Relaxed structures: AgBi2

In AgBi2, every Bi atom was replaced by In, Sn or Pb. Each began in the structure of AgBi2, and the atoms and the lattice relaxed within its symmetry.

AgIn2 (P6/mmm), unstable to distortion according to a learned potential, relaxed in PBE (GPAW):
{"group": "P6/mmm", "cell": {"a": 5.233, "c": 3.03}, "sites": [["Ag", "1a", 0, 0, 0], ["In", "2d", "1/3", "2/3", 0.5]]}

AgSn2 (P6/mmm), unstable to distortion according to a learned potential, relaxed in PBE (GPAW):
{"group": "P6/mmm", "cell": {"a": 5.271, "c": 3.085}, "sites": [["Ag", "1a", 0, 0, 0], ["Sn", "2d", "1/3", "2/3", 0.5]]}

AgPb2 (P6/mmm), unstable to distortion according to a learned potential, relaxed in PBE (GPAW):
{"group": "P6/mmm", "cell": {"a": 5.493, "c": 3.203}, "sites": [["Ag", "1a", 0, 0, 0], ["Pb", "2d", "1/3", "2/3", 0.5]]}

AgSn2 (P6/mmm), held on the lattice of AgBi2, relaxed in PBE (GPAW):
{"group": "P6/mmm", "cell": {"a": 5.556, "c": 3.226}, "sites": [["Ag", "1a", 0, 0, 0], ["Sn", "2d", "1/3", "2/3", 0.5]]}
